Crystal record: Ba5Ga (P4/mmm)

This crystal was modelled from Ca5Ga (P4/mmm) by replacing Ca by Ba.

How was it computed?
Our DFT code relaxed the cell in r2SCAN, with our DFT code's soft PAW datasets, plane waves to 500 eV, Gaussian smearing of 0.1 eV. A copy was also relaxed with PBEsol (our DFT code).

Computing times, on virtual CPUs of a shared Intel Xeon server
Method | k-points | One run
r2SCAN (our DFT code) | 9×9×2 | 94 s on 1 CPU
PBEsol (our DFT code) | 9×9×2 | 61 s on 1 CPU
r2SCAN+D3(BJ) (GPAW) | 9×9×2 | not given
HSE06 (our DFT code) | 7×7×2 | 81 s on 4 CPUs
HISS (our DFT code) | 7×7×2 | 73 s on 4 CPUs
One run is the wall time to compute the 6-atom cell from scratch, at fixed geometry with those k-points, plus any analysis of its bands, orbitals and charges, which differs between methods.

The plasma energy is the unscreened one, from the bands' slopes on the Fermi surface, which was sampled on a fine grid of its own, and not on the k-mesh. It is not the plasmon's energy, which is shifted by transitions between bands. Among metals that have been measured, Drude fits to optical data mostly come within 10% of such values for simple and noble metals. They are up to about 40% lower for transition metals and their compounds, and lower still for strongly correlated ones. The mean over directions is a root mean square. The product ρλ of resistivity and mean free path follows from the Fermi surface alone, which was sampled on a fine grid of its own, and not on the k-mesh. It assumes one mean free path λ for all electrons, and gives neither ρ nor λ by itself. The smaller it is, the less resistivity a thin film's or wire's surfaces add. As a guide to real films it is rough: among metals that have been measured, fits to resistivity against thickness match it for some, and are larger for most, at times tenfold. The mean over directions is a harmonic one, and can be far from the value in any one direction: here the values in the basal plane and along c differ by a factor of up to 1.7.

Where are the atoms?
The crystal is tetragonal (P4/mmm). Its primitive cell in fractional coordinates:
a, b, c = 4.226, 4.226, 18.362 Å; α, β, γ = 90°, 90°, 90°
Ba 0 0 0
Ba 0 0 0.3983
Ba 0 0 0.6017
Ba 0.5 0.5 0.1946
Ba 0.5 0.5 0.8054
Ga 0.5 0.5 0.5

What is known of its stability?
At 0 K, PBEsol finds an imaginary vibration in a supercell of 108 atoms, which may only come from too few k-points.

What does the calculation predict?
Formation energy (eV/atom): r2SCAN gives −0.120, PBEsol gives −0.112
Volume per atom (Å³): r2SCAN gives 54.65, PBEsol gives 48.65
Drude plasma energy (mean over directions), in eV: r2SCAN gives 2.13, PBEsol gives 2.35
Resistivity times mean free path, ρλ (mean over directions), in 10⁻¹⁶ Ω m²: r2SCAN gives 29.6, PBEsol gives 23.4

It has no band gap in r2SCAN. It has none in HSE06 or HISS either. Local-orbital PBEsol in the program SIESTA disagrees on the volume per atom, giving 44.71 Å³.